V2CuGa (Pmmm)

The starting structure is a calculated one from the Alexandria database (agm005733557).

Our DFT code relaxed the cell in r2SCAN, with our DFT code's soft PAW datasets, plane waves to 500 eV, Gaussian smearing of 0.1 eV. A copy was also relaxed with the hybrid HSE06 (our DFT code).

Computing times, on virtual CPUs of a shared AMD EPYC server
Method | k-points | One run
r2SCAN (our DFT code) | 15×10×8 | 44 s on 1 CPU
MS2 (VASP) | 15×10×8 | not given
HSE06 (our DFT code) | 12×8×7 | 43 s on 4 CPUs
One run is the wall time to compute the 4-atom cell from scratch, at fixed geometry with those k-points, plus any analysis of its bands, orbitals and charges, which differs between methods.

The plasma energy is the unscreened one, from the bands' slopes on the Fermi surface, which was sampled on a fine grid of its own, and not on the k-mesh. It is not the plasmon's energy, which is shifted by transitions between bands. Among metals that have been measured, Drude fits to optical data mostly come within 10% of such values for simple and noble metals. They are up to about 40% lower for transition metals and their compounds, and lower still for strongly correlated ones. The mean over directions is a root mean square. The product ρλ of resistivity and mean free path follows from the Fermi surface alone, which was sampled on a fine grid of its own, and not on the k-mesh. It assumes one mean free path λ for all electrons, and gives neither ρ nor λ by itself. The smaller it is, the less resistivity a thin film's or wire's surfaces add. As a guide to real films it is rough: among metals that have been measured, fits to resistivity against thickness match it for some, and are larger for most, at times tenfold. The mean over directions is a harmonic one. HSE06 tends to make a metal's bands too wide and its moments too large, so a GGA is often nearer to measurement.

The crystal is orthorhombic (Pmmm). Its primitive cell in JSON:
{"lattice_angstrom": [[2.5926, 0.0, 0.0], [0.0, 3.9802, 0.0], [0.0, 0.0, 5.032]], "species": ["V", "V", "Cu", "Ga"], "fractional": [[0.0, 0.0, 0.2461], [0.0, 0.0, 0.7539], [0.5, 0.5, 0.0], [0.5, 0.5, 0.5]]}

At 0 K, r2SCAN finds no imaginary vibration at the zone centre.

Property | Method and value
Formation energy (eV/atom) | r2SCAN gives −0.125, HSE06 gives −0.117
Volume per atom (Å³) | r2SCAN gives 12.98, HSE06 gives 13.03
Drude plasma energy (mean over directions), in eV | r2SCAN gives 4.79
Resistivity times mean free path, ρλ (mean over directions), in 10⁻¹⁶ Ω m² | r2SCAN gives 8.66

It has no band gap in r2SCAN, and the states at the Fermi level are mainly V d. It has none in HSE06 either.